Relaxed structures: Ge2STe

Superlattices of Ge2STe and Ge2SSe were built with (001) interfaces. Each has n planes of Te and then n of Se, and n was varied. Each stands free: its atoms and lattice relaxed, so the two kinds of layer share one in-plane lattice. The two pure crystals are given unstrained, in the same structure.

Ge2STe (Pmc21), relaxed in rVV10:
{"group": "Pmc2_1", "cell": {"a": 4.001, "b": 4.628, "c": 11.445}, "sites": [["Ge", "2a", 0, 0.1845, 0.6375], ["Ge", "2b", 0.5, 0.4064, 0.3774], ["S", "2a", 0, 0.2577, 0.8482], ["Te", "2b", 0.5, 0.2348, 0.1368]]}

Ge4S2TeSe (Pm), 2 + 2 superlattice, relaxed in rVV10:
{"group": "Pm", "cell": {"a": 4.574, "b": 3.919, "c": 22.443, "beta": 90.11}, "sites": [["Ge", "1a", 0.1368, 0, 0.9334], ["Ge", "1a", 0.1878, 0, 0.433], ["Ge", "1a", 0.8216, 0, 0.1756], ["Ge", "1a", 0.8555, 0, 0.6905], ["Ge", "1b", 0.3942, 0.5, 0.5695], ["Ge", "1b", 0.4087, 0.5, 0.0531], ["Ge", "1b", 0.5952, 0.5, 0.8116], ["Ge", "1b", 0.5999, 0.5, 0.3114], ["S", "1a", 0.2511, 0, 0.8265], ["S", "1a", 0.2542, 0, 0.3252], ["S", "1a", 0.7407, 0, 0.5838], ["S", "1a", 0.7522, 0, 0.0676], ["Se", "1b", 0.2369, 0.5, 0.6824], ["Se", "1b", 0.7564, 0.5, 0.925], ["Te", "1b", 0.248, 0.5, 0.1767], ["Te", "1b", 0.7606, 0.5, 0.4346]]}

Ge4S2TeSe (Pm), 3 + 3 superlattice, relaxed in rVV10:
{"group": "Pm", "cell": {"a": 4.579, "b": 3.918, "c": 33.506, "beta": 90.11}, "sites": [["Ge", "1a", 0.1352, 0, 0.0462], ["Ge", "1a", 0.1394, 0, 0.3703], ["Ge", "1a", 0.184, 0, 0.7134], ["Ge", "1a", 0.8168, 0, 0.5417], ["Ge", "1a", 0.8231, 0, 0.8847], ["Ge", "1a", 0.8634, 0, 0.2082], ["Ge", "1b", 0.4051, 0.5, 0.29], ["Ge", "1b", 0.4069, 0.5, 0.624], ["Ge", "1b", 0.4171, 0.5, 0.968], ["Ge", "1b", 0.5942, 0.5, 0.7958], ["Ge", "1b", 0.5943, 0.5, 0.1285], ["Ge", "1b", 0.5998, 0.5, 0.4516], ["S", "1a", 0.2508, 0, 0.7858], ["S", "1a", 0.2517, 0, 0.1179], ["S", "1a", 0.254, 0, 0.4418], ["S", "1a", 0.7487, 0, 0.2797], ["S", "1a", 0.7507, 0, 0.614], ["S", "1a", 0.7574, 0, 0.9572], ["Se", "1b", 0.2438, 0.5, 0.2139], ["Se", "1b", 0.756, 0.5, 0.0524], ["Se", "1b", 0.7584, 0.5, 0.3758], ["Te", "1b", 0.243, 0.5, 0.5413], ["Te", "1b", 0.2489, 0.5, 0.8849], ["Te", "1b", 0.7572, 0.5, 0.713]]}
